Orthorhombic CsRbPb2Bi2 from first principles

The starting structure is a calculated one, made by putting other elements into a structure from the Materials Project or the Crystallography Open Database and relaxing it with the learned potential PET-OMat.

How was it computed?
We optimised the atoms and lattice with plane-wave HSE06 in VASP, keeping the symmetry. For comparison we relaxed it with r2SCAN (VASP), the machine-learned potential PET-OMAD-S and PBEsol (VASP).

Computing times, on virtual CPUs of a shared Intel Xeon server
Method | k-points | One run
HSE06 (VASP) | 2×2×2 | 12 min on 2 CPUs
PBEsol (VASP) | 7×7×7 | 4.7 min on 1 CPU
r2SCAN (VASP) | 7×7×7 | 4.8 min on 4 CPUs
PET-OMAD-S | n/a | under 1 s on 1 CPU
One run is the wall time to compute the 6-atom cell from scratch, at fixed geometry with those k-points, plus any analysis of its bands, orbitals and charges, which differs between methods. Semilocal runs correct the energies, forces and stresses of HSE06 (VASP) for a coarse k-mesh, and a single run's time leaves them out.

Spin-orbit coupling is left out of the properties listed below, though the crystal holds Bi and Pb. The HSE06 k-mesh is coarse, which can put its gap about 0.1 eV off. The density of states is a broadened average over interpolated bands, and can be 20% or more from the value at the Fermi level itself.

What does the calculation predict?
Property | HSE06 | r2SCAN | PET-OMAD-S | PBEsol
Band gap (eV) | 0.93 | 0.46 | n/a | 0.00
Formation energy (eV/atom) | −0.314 | −0.401 | −0.293 | −0.290
Volume per atom (Å³) | 44.08 | 42.57 | 38.64 | 38.47
Bulk modulus (GPa) | n/a | n/a | 9 | 12
Density of states at E_F (states/eV per atom) | n/a | n/a | n/a | 0.19
Shear modulus (GPa) | n/a | n/a | 7 | 9
Debye temperature from elasticity (K) | n/a | n/a | 96 | 106
Highest phonon at Γ (cm⁻¹) | n/a | n/a | 92 | 91

In HSE06 the conduction edge is mainly Bi p.

What is known of its stability?
At 0 K, PBEsol finds no imaginary vibration at the zone centre.

Where are the atoms?
Orthorhombic, Imm2 (No. 44), with a = 7.099 Å, b = 7.311 Å, c = 10.190 Å
Rb 2b (1/2, 0, 0.2541)
Cs 2a (0, 0, 0.0100)
Pb 4d (0, 0.213, 0.4058)
Bi 4c (0.213, 0, 0.6220)